Computed properties of Mn4SSe3 (Cm)

Mn4SSe3 was derived from Zn4SSe3 (Cm; itself made from ZnSe by substitution) by replacing Zn by Mn.

We optimised the atoms and lattice with plane-wave r2SCAN, keeping the symmetry. We then ran the hybrid HSE06 on the result. For comparison we relaxed it with PBEsol.

Computing times, on virtual CPUs of a shared AMD EPYC server
Method | k-points | One run
r2SCAN | 10×10×6 | 4 min on 8 CPUs
PBEsol | 10×10×6 | 4.3 min on 4 CPUs
r2SCAN+rVV10 | 10×10×6 | 3.8 min on 8 CPUs
HSE06 | 6×6×3 | 3.8 min on 8 CPUs
PBEsol+DMFT (w2dynamics) | 8×6×8 | not given
One run is the wall time to compute the 8-atom cell from scratch, at fixed geometry with those k-points, plus any analysis of its bands, orbitals and charges, which differs between methods. DMFT's k-points and times are for primitive cells, which can have fewer atoms, and one run covers its bands and all the iterations of its loop.

The formation energy's elemental references include antiferromagnetic fcc Mn and the S8 molecule. The density of states is a broadened average over interpolated bands, and can be 20% or more from the value at the Fermi level itself. Bulk Mn4SSe3 was computed with parallel spins. At its relaxed geometry under PBEsol, the lower of two antiparallel starts ends about 285 meV per magnetic atom lower, so the moment, gap and stability given are not the ground state's.

Property | Method and value
Band gap (eV) | r2SCAN gives 0.77, HSE06 gives 1.66, PBEsol gives 0.00
Formation energy (eV/atom) | r2SCAN gives −0.926, PBEsol gives −0.205
Spin moment per atom (μB) | r2SCAN gives 2.50, HSE06 gives 2.50, PBEsol gives 2.41
Volume per atom (Å³) | r2SCAN gives 25.05, PBEsol gives 23.47
Density of states at E_F (states/eV per atom) | PBEsol gives 0.55

In r2SCAN the valence edge is mainly Se p and Mn d; the conduction edge is mainly Mn d and Mn p. Dynamical mean-field theory (PBEsol+DMFT in w2dynamics; U = 6 eV and J = 0.76 eV on Mn d; a static U of 3 eV on S p and 3 eV on Se p) describes the paramagnet at 600 K. Such results depend on U and J, and a gap is typically 0.6 eV off. The paramagnet is an insulator, whose gap is set by a wide band with few states. It has a gap of about 2.4 eV and unscreened d moments of up to 4.8 μB.

At 0 K, the machine-learned potential MACE-MPA-0 finds no imaginary vibration in a supercell of 64 atoms.

The crystal is monoclinic (Cm). Its primitive cell in fractional coordinates:
a, b, c = 7.169, 7.169, 7.168 Å; α, β, γ = 99.63°, 99.63°, 33.54°
S 0.3113 0.3113 0.4362
Mn 0.0016 0.0016 0.0004
Mn 0.4922 0.4922 0.4973
Mn 0.2515 0.2515 0.7398
Mn 0.7546 0.7546 0.262
Se 0.5649 0.5649 0.1923
Se 0.0616 0.0616 0.6835
Se 0.8123 0.8123 0.9384